Computed properties of Rh2Ni (P-3m1)

This crystal was built from Ru2Ni (P-3m1; itself made from Ru by substitution) by replacing Ru by Rh.

Structure relaxed by PBEsol in the program VASP. Also run on that structure: r2SCAN (GPAW). Relaxed separately: the machine-learned potential MACE-MPA-0.

Computing times, on virtual CPUs of a shared server
Method | k-points | One run
PBEsol (VASP) | 16×16×6 | not given
r2SCAN (GPAW) | 16×16×6 | 32 min on 4 CPUs
MACE-MPA-0 | n/a | under 1 s on 1 CPU
One run is the wall time to compute the 3-atom cell from scratch, at fixed geometry with those k-points, plus any analysis of its bands, orbitals and charges, which differs between methods.

The plasma energy is the unscreened one, from the bands' slopes on the Fermi surface, which was sampled on a fine grid of its own, and not on the k-mesh. It is not the plasmon's energy, which is shifted by transitions between bands. Among metals that have been measured, Drude fits to optical data mostly come within 10% of such values for simple and noble metals. They are up to about 40% lower for transition metals and their compounds, and lower still for strongly correlated ones. The mean over directions is a root mean square. Bulk Rh2Ni was computed with parallel spins. At its relaxed geometry under PBEsol, the lower of two antiparallel starts ends within 15 meV per magnetic atom, so the true order is left open.

data_Rh2Ni
_symmetry_space_group_name_H-M 'P-3m1'
_symmetry_Int_Tables_number 164
_cell_length_a 2.635
_cell_length_b 2.635
_cell_length_c 6.29
_cell_angle_alpha 90
_cell_angle_beta 90
_cell_angle_gamma 120
loop_
_atom_site_label
_atom_site_fract_x
_atom_site_fract_y
_atom_site_fract_z
Ni1 0 0 0.5
Rh1 0.3333 0.6667 0.1743

Property | PBEsol | MACE-MPA-0 | r2SCAN
Formation energy (eV/atom) | 0.054 | 0.042 | n/a
Spin moment per atom (μB) | 0.18 | n/a | 0.48
Volume per atom (Å³) | 12.61 | 13.29 | n/a
Drude plasma energy (mean over directions), in eV | 7.73 | n/a | n/a

It has no band gap in PBEsol, and the states at the Fermi level are mainly Rh d and Ni d.

At 0 K, PBEsol finds no imaginary vibration at the zone centre. In PBEsol it is unstable against its elements.